Relaxed structures: Ag3AsO4

In Ag3AsO4, one As atom in 4 was replaced by Si, P or Sn. All runs used one cell of 32 atoms, in which the atoms and the lattice relaxed.

Ag3AsO4 (P-43n), relaxed in PBE (VASP):
{"group": "P-43n", "cell": {"a": 6.232}, "sites": [["Ag", "6d", 0, 0.5, 0.25], ["As", "2a", 0, 0, 0], ["O", "8e", 0.1613, 0.1613, 0.8387]]}

Si substituting for As in Ag3AsO4 (P-43n), 1 in 4, relaxed in PBE (VASP):
{"group": "F23", "cell": {"a": 12.356}, "sites": [["Ag", "48h", 0.0049, 0.1301, 0.7516], ["As", "4a", 0, 0, 0], ["As", "4b", 0, 0, 0.5], ["As", "4c", 0.25, 0.25, 0.25], ["O", "16e", 0.0812, 0.0812, 0.5812], ["O", "16e", 0.0813, 0.0813, 0.0813], ["O", "16e", 0.1685, 0.1685, 0.3315], ["O", "16e", 0.1722, 0.1722, 0.8278], ["Si", "4d", 0.25, 0.25, 0.75]]}

P substituting for As in Ag3AsO4 (P-43n), 1 in 4, relaxed in PBE (VASP):
{"group": "F23", "cell": {"a": 12.4}, "sites": [["Ag", "48h", 0.0027, 0.1263, 0.7507], ["As", "4a", 0, 0, 0], ["As", "4b", 0, 0, 0.5], ["As", "4c", 0.25, 0.25, 0.25], ["O", "16e", 0.0809, 0.0809, 0.5809], ["O", "16e", 0.081, 0.081, 0.081], ["O", "16e", 0.169, 0.169, 0.331], ["O", "16e", 0.1769, 0.1769, 0.8231], ["P", "4d", 0.25, 0.25, 0.75]]}

Sn substituting for As in Ag3AsO4 (P-43n), 1 in 4, relaxed in PBE (VASP):
{"group": "F23", "cell": {"a": 12.475}, "sites": [["Ag", "48h", 0.0002, 0.1276, 0.249], ["As", "4a", 0, 0, 0], ["As", "4b", 0, 0, 0.5], ["As", "4c", 0.25, 0.25, 0.25], ["O", "16e", 0.0806, 0.0806, 0.0806], ["O", "16e", 0.0807, 0.0807, 0.5807], ["O", "16e", 0.1577, 0.1577, 0.8423], ["O", "16e", 0.1692, 0.1692, 0.3308], ["Sn", "4d", 0.25, 0.25, 0.75]]}
